Relaxed structures: Co4Al3Ge

One point defect at a time was put into Co4Al3Ge: Ge-on-Al antisite (next to 6 Al and 8 Co); Co vacancy (next to 6 Al, 6 Co and 2 Ge). The perfect cell has 32 atoms. Its lattice was held, and the atoms relaxed.

A neutral Ge-on-Al antisite (next to 6 Al and 8 Co) in Co4Al3Ge (Pmmm), 32-atom cell, spin-polarized, relaxed in r2SCAN:
{"group": "Fmmm", "cell": {"a": 8.021, "b": 11.39, "c": 16.031}, "sites": [["Al", "4a", 0, 0, 0], ["Al", "8h", 0, 0.2464, 0], ["Al", "16j", 0.25, 0.25, 0.1223], ["Al", "16n", 0.2475, 0, 0.124], ["Co", "16k", 0.25, 0.1255, 0.25], ["Co", "16m", 0, 0.1241, 0.3734], ["Co", "16m", 0, 0.1251, 0.1283], ["Co", "16o", 0.2467, 0.1236, 0.5], ["Ge", "4b", 0, 0, 0.5], ["Ge", "8c", 0, 0.25, 0.25], ["Ge", "8i", 0, 0, 0.2507]]}

A neutral Ge-on-Al antisite (next to 6 Al and 8 Co) in Co4Al3Ge (Pmmm), 32-atom cell, spin-polarized, relaxed in PBEsol:
{"group": "Fmmm", "cell": {"a": 7.99, "b": 11.393, "c": 15.972}, "sites": [["Al", "4a", 0, 0, 0], ["Al", "8h", 0, 0.2463, 0], ["Al", "16j", 0.25, 0.25, 0.1224], ["Al", "16n", 0.2475, 0, 0.1241], ["Co", "16k", 0.25, 0.1256, 0.25], ["Co", "16m", 0, 0.124, 0.3734], ["Co", "16m", 0, 0.1252, 0.1285], ["Co", "16o", 0.2464, 0.1234, 0.5], ["Ge", "4b", 0, 0, 0.5], ["Ge", "8c", 0, 0.25, 0.25], ["Ge", "8i", 0, 0, 0.2507]]}

A neutral Co vacancy (next to 6 Al, 6 Co and 2 Ge) in Co4Al3Ge (Pmmm), 32-atom cell, spin-polarized, relaxed in r2SCAN (doubtful):
{"group": "Fmm2", "cell": {"a": 8.021, "b": 11.39, "c": 16.031}, "sites": [["Al", "8c", 0, 0.1235, 0.2521], ["Al", "8c", 0, 0.1252, 0.7499], ["Al", "16e", 0.2427, 0.1218, 0.373], ["Al", "16e", 0.2497, 0.1263, 0.6274], ["Co", "4a", 0, 0, 0.1232], ["Co", "4a", 0, 0, 0.619], ["Co", "4a", 0, 0, 0.8787], ["Co", "8b", 0.25, 0.25, 0.2517], ["Co", "8b", 0.25, 0.25, 0.4991], ["Co", "8c", 0, 0.2441, 0.8783], ["Co", "8c", 0, 0.2496, 0.6223], ["Co", "8d", 0.2466, 0, 0.7479], ["Co", "8d", 0.2485, 0, 0.0024], ["Ge", "8c", 0, 0.1225, 0.4951], ["Ge", "8c", 0, 0.1254, 0.0008]]}

A neutral Co vacancy (next to 6 Al, 6 Co and 2 Ge) in Co4Al3Ge (Pmmm), 32-atom cell, spin-polarized, relaxed in PBEsol:
{"group": "Fmm2", "cell": {"a": 7.99, "b": 11.393, "c": 15.972}, "sites": [["Al", "8c", 0, 0.123, 0.2526], ["Al", "8c", 0, 0.1253, 0.7496], ["Al", "16e", 0.2422, 0.1214, 0.373], ["Al", "16e", 0.2496, 0.126, 0.6273], ["Co", "4a", 0, 0, 0.1242], ["Co", "4a", 0, 0, 0.6184], ["Co", "4a", 0, 0, 0.8782], ["Co", "8b", 0.25, 0.25, 0.2516], ["Co", "8b", 0.25, 0.25, 0.4993], ["Co", "8c", 0, 0.2442, 0.8791], ["Co", "8c", 0, 0.2497, 0.6212], ["Co", "8d", 0.2457, 0, 0.7481], ["Co", "8d", 0.2471, 0, 0.0021], ["Ge", "8c", 0, 0.1221, 0.4952], ["Ge", "8c", 0, 0.1247, 0.001]]}
